Relaxed structures: Ga2AlAs3

Films of Ga2AlAs3 with (100) faces were cut to different thicknesses. Each has the bulk's composition, and bare surfaces. Indices refer to the conventional cell of the ordered crystal (I-4m2). On the cubic axes of the simpler crystal in which Al and Ga aren't told apart, (100) is of the type {110}. The in-plane lattice was held at the bulk's, and all atoms relaxed.

The (100) surface of Ga2AlAs3 (I-4m2), 4.1 Å film, relaxed in PBE (GPAW):
12
Lattice="17.2245 0 0 0 4.0766 0 0 0 15.0333" pbc="T T F"
As 16.07 0 6.086
As 10.159 0 6.271
As 4.58 0 6.412
Al 17.001 2.038 7.111
Ga 11.219 2.038 7.19
Ga 5.562 2.038 7.424
Ga 14.175 0 7.61
Ga 2.607 0 7.843
Al 8.389 0 7.922
As 13.192 2.038 8.621
As 1.547 2.038 8.762
As 7.458 2.038 8.947

The (100) surface of Ga2AlAs3 (I-4m2), 6.1 Å film, relaxed in PBE (GPAW):
18
Lattice="17.2245 0 0 0 4.0766 0 0 0 17.0665" pbc="T T F"
As 4.269 0 6.257
As 10.01 0 6.277
As 15.788 0 6.251
Ga 5.524 2.038 6.877
Ga 11.26 2.038 6.898
Al 17.007 2.038 6.883
Ga 3.136 0 8.533
Al 8.87 0 8.533
Ga 14.652 0 8.533
As 1.63 2.038 8.533
As 7.397 2.038 8.533
As 13.149 2.038 8.533
Ga 5.524 2.038 10.189
Ga 11.26 2.038 10.168
Al 17.007 2.038 10.184
As 4.269 0 10.809
As 10.01 0 10.789
As 15.788 0 10.815

The (100) surface of Ga2AlAs3 (I-4m2), 8.1 Å film, relaxed in PBE (GPAW):
24
Lattice="17.2245 0 0 0 4.0766 0 0 0 19.0998" pbc="T T F"
As 4.263 0 6.246
As 10.015 0 6.233
As 15.793 0 6.237
Ga 5.46 2.038 6.981
Ga 11.197 2.038 6.979
Al 16.941 2.038 6.999
Ga 3.022 0 8.425
Al 8.771 0 8.389
Ga 14.527 0 8.401
As 1.561 2.038 8.61
As 7.338 2.038 8.579
As 13.071 2.038 8.579
As 4.459 0 10.52
As 10.174 0 10.489
As 15.95 0 10.521
Al 0.159 2.038 10.711
Ga 5.915 2.038 10.698
Ga 11.635 2.038 10.675
Ga 2.585 0 12.12
Al 8.329 0 12.101
Ga 14.072 0 12.119
As 1.403 2.038 12.867
As 7.181 2.038 12.863
As 12.875 2.038 12.854

The (100) surface of Ga2AlAs3 (I-4m2), 10.2 Å film, relaxed in PBE (GPAW):
30
Lattice="17.2245 0 0 0 4.0766 0 0 0 21.133" pbc="T T F"
As 4.234 0 6.258
As 9.966 0 6.274
As 15.732 0 6.251
Ga 5.44 2.038 6.956
Ga 11.166 2.038 6.97
Al 16.901 2.038 6.958
Ga 3.01 0 8.454
Al 8.757 0 8.457
Ga 14.514 0 8.452
As 1.553 2.038 8.528
As 7.328 2.038 8.538
As 13.061 2.038 8.538
As 4.387 0 10.567
As 10.116 0 10.567
As 15.9 0 10.567
Al 0.12 2.038 10.567
Ga 5.85 2.038 10.567
Ga 11.588 2.038 10.567
As 1.553 2.038 12.605
As 7.328 2.038 12.596
As 13.061 2.038 12.595
Ga 3.01 0 12.679
Al 8.757 0 12.676
Ga 14.514 0 12.681
Ga 5.44 2.038 14.177
Ga 11.166 2.038 14.163
Al 16.901 2.038 14.175
As 4.234 0 14.875
As 9.966 0 14.859
As 15.732 0 14.882
